Relaxed structures: Sb2Se3

Biaxial strain was applied to a sheet of Sb2Se3 in its plane. Positive strain is tensile. Only the atoms relaxed in the strained cells.

A sheet of Sb2Se3, -2% biaxial strain in its plane, relaxed in PBE (VASP):
10
Lattice="3.9563 0 0 0 10.2698 0 0 0 18.0508" pbc="T T F"
Se 0.989 1.863 5.975
Sb 2.967 0.364 7.138
Se 2.967 5.253 7.238
Sb 0.989 3.636 8.294
Se 0.989 8.635 8.616
Se 2.967 1.635 9.435
Sb 2.967 6.634 9.757
Se 0.989 5.017 10.813
Sb 0.989 9.906 10.913
Se 2.967 8.407 12.075

A sheet of Sb2Se3, -1% biaxial strain in its plane, relaxed in PBE (VASP):
10
Lattice="3.9967 0 0 0 10.3746 0 0 0 18.0508" pbc="T T F"
Se 0.999 1.901 6.034
Sb 2.998 0.385 7.172
Se 2.998 5.213 7.233
Sb 0.999 3.656 8.324
Se 0.999 8.744 8.577
Se 2.998 1.631 9.474
Sb 2.998 6.719 9.727
Se 0.999 5.162 10.818
Sb 0.999 9.99 10.879
Se 2.998 8.474 12.017

A sheet of Sb2Se3, +1% biaxial strain in its plane, relaxed in PBE (VASP):
10
Lattice="4.0775 0 0 0 10.5842 0 0 0 18.0508" pbc="T T F"
Se 1.019 1.96 6.134
Sb 3.058 0.421 7.221
Se 3.058 5.152 7.251
Sb 1.019 3.694 8.39
Se 1.019 8.964 8.517
Se 3.058 1.621 9.534
Sb 3.058 6.89 9.661
Se 1.019 5.432 10.8
Sb 1.019 10.163 10.83
Se 3.058 8.624 11.917

A sheet of Sb2Se3, +2% biaxial strain in its plane, relaxed in PBE (VASP):
10
Lattice="4.1178 0 0 0 10.689 0 0 0 18.0508" pbc="T T F"
Se 1.029 1.983 6.182
Sb 3.088 0.432 7.243
Se 3.088 5.13 7.265
Sb 1.029 3.712 8.414
Se 1.029 9.077 8.492
Se 3.088 1.612 9.559
Sb 3.088 6.977 9.637
Se 1.029 5.559 10.786
Sb 1.029 10.257 10.808
Se 3.088 8.706 11.869
